Relaxed structures: Sr2HfTiO6

The Ti and Hf atoms of Sr2HfTiO6 were arranged in different patterns on the sites that they share. All patterns used one cell of 20 atoms with 4 of these sites, and the atoms and the lattice relaxed.

Sr2HfTiO6 (P4/mcc), unstable to distortion according to a learned potential, relaxed in PBEsol (GPAW):
{"group": "P4/mcc", "cell": {"a": 5.598, "c": 8.123}, "sites": [["Hf", "2d", 0.5, 0.5, 0], ["O", "2a", 0, 0, 0.25], ["O", "2c", 0.5, 0.5, 0.25], ["O", "8m", 0.197, 0.2882, 0], ["Sr", "4f", 0, 0.5, 0.25], ["Ti", "2b", 0, 0, 0]]}

Sr2HfTiO6 (P4/mbm), relaxed in PBEsol (GPAW):
{"group": "P4/mbm", "cell": {"a": 5.612, "c": 8.048}, "sites": [["Hf", "2a", 0, 0, 0], ["O", "4e", 0, 0, 0.259], ["O", "4g", 0.1839, 0.3161, 0], ["O", "4h", 0.2371, 0.7371, 0.5], ["Sr", "4f", 0, 0.5, 0.2646], ["Ti", "2b", 0, 0, 0.5]]}
